Relaxed structures: TiNbCo4

One point defect at a time was put into TiNbCo4: Ti vacancy; Co-on-Ti antisite. The perfect cell has 24 atoms. Its lattice was held, and the atoms relaxed.

TiNbCo4 (F-43m), spin-polarized, relaxed in PBE (VASP):
{"group": "F-43m", "cell": {"a": 6.677}, "sites": [["Co", "16e", 0.1244, 0.1244, 0.6244], ["Nb", "4a", 0, 0, 0], ["Ti", "4c", 0.25, 0.25, 0.25]]}

A neutral Ti vacancy in TiNbCo4 (F-43m), 24-atom cell, spin-polarized, relaxed in PBE (VASP):
{"group": "P-43m", "cell": {"a": 6.677}, "sites": [["Co", "4e", 0.376, 0.376, 0.376], ["Co", "12i", 0.1283, 0.1283, 0.3774], ["Nb", "4e", 0.2278, 0.2278, 0.7722], ["Ti", "3c", 0, 0.5, 0.5]]}

A neutral Co-on-Ti antisite in TiNbCo4 (F-43m), 24-atom cell, spin-polarized, relaxed in PBE (VASP):
{"group": "P-43m", "cell": {"a": 6.677}, "sites": [["Co", "1a", 0, 0, 0], ["Co", "4e", 0.3759, 0.3759, 0.3759], ["Co", "12i", 0.1267, 0.1267, 0.3747], ["Nb", "4e", 0.2355, 0.2355, 0.7645], ["Ti", "3c", 0, 0.5, 0.5]]}
